Relaxed structures: HfZrSe2Te2

One point defect at a time was put into HfZrSe2Te2: Zr-on-Hf antisite; Li interstitial; H interstitial. The perfect cell has 24 atoms. Its lattice was held, and the atoms relaxed.

HfZrSe2Te2 (P3m1), relaxed in PBE+D3(BJ) (VASP):
{"group": "P3m1", "cell": {"a": 3.802, "c": 12.707}, "sites": [["Hf", "1a", 0, 0, 0.9823], ["Se", "1b", "1/3", "2/3", 0.8643], ["Se", "1c", "2/3", "1/3", 0.6379], ["Te", "1b", "1/3", "2/3", 0.3684], ["Te", "1c", "2/3", "1/3", 0.1292], ["Zr", "1a", 0, 0, 0.5179]]}

A neutral Zr-on-Hf antisite in HfZrSe2Te2 (P3m1), 24-atom cell, relaxed in PBE+D3(BJ) (VASP):
{"group": "P3m1", "cell": {"a": 7.605, "c": 12.707}, "sites": [["Hf", "3d", 0.0004, 0.5002, 0.0177], ["Se", "1b", "1/3", "2/3", 0.3623], ["Se", "1c", "2/3", "1/3", 0.1353], ["Se", "3d", 0.1685, 0.3369, 0.1364], ["Se", "3d", 0.3334, 0.1667, 0.3622], ["Te", "1b", "1/3", "2/3", 0.8703], ["Te", "1c", "2/3", "1/3", 0.6317], ["Te", "3d", 0.1666, 0.3332, 0.6317], ["Te", "3d", 0.3347, 0.1674, 0.87], ["Zr", "1a", 0, 0, 0.0177], ["Zr", "1a", 0, 0, 0.482], ["Zr", "3d", 0.5, 0, 0.4823]]}

A neutral Li interstitial in HfZrSe2Te2 (P3m1), 24-atom cell, relaxed in PBE+D3(BJ) (VASP):
{"group": "P3m1", "cell": {"a": 7.605, "c": 12.707}, "sites": [["Hf", "1c", "2/3", "1/3", 0.0021], ["Hf", "3d", 0.1683, 0.3365, 0.0094], ["Li", "1c", "2/3", "1/3", 0.246], ["Se", "1a", 0, 0, 0.3585], ["Se", "1b", "1/3", "2/3", 0.1303], ["Se", "3d", 0.3349, 0.1675, 0.1274], ["Se", "3d", 0.5008, 0.0015, 0.3609], ["Te", "1a", 0, 0, 0.8658], ["Te", "1b", "1/3", "2/3", 0.6277], ["Te", "3d", 0.0028, 0.5014, 0.8613], ["Te", "3d", 0.3305, 0.1653, 0.6318], ["Zr", "1c", "2/3", "1/3", 0.4886], ["Zr", "3d", 0.1653, 0.3305, 0.4814]]}

A neutral H interstitial in HfZrSe2Te2 (P3m1), 24-atom cell, relaxed in PBE+D3(BJ) (VASP):
{"group": "P3m1", "cell": {"a": 7.605, "c": 12.707}, "sites": [["H", "1c", "2/3", "1/3", 0.0496], ["Hf", "1b", "1/3", "2/3", 0.0103], ["Hf", "3d", 0.3596, 0.1798, 0.018], ["Se", "1a", 0, 0, 0.1236], ["Se", "1c", "2/3", "1/3", 0.3597], ["Se", "3d", 0.0173, 0.5086, 0.1375], ["Se", "3d", 0.1656, 0.3313, 0.3589], ["Te", "1a", 0, 0, 0.6286], ["Te", "1c", "2/3", "1/3", 0.8503], ["Te", "3d", 0.0025, 0.5012, 0.6283], ["Te", "3d", 0.1639, 0.3278, 0.8696], ["Zr", "1b", "1/3", "2/3", 0.476], ["Zr", "3d", 0.3338, 0.1669, 0.4797]]}
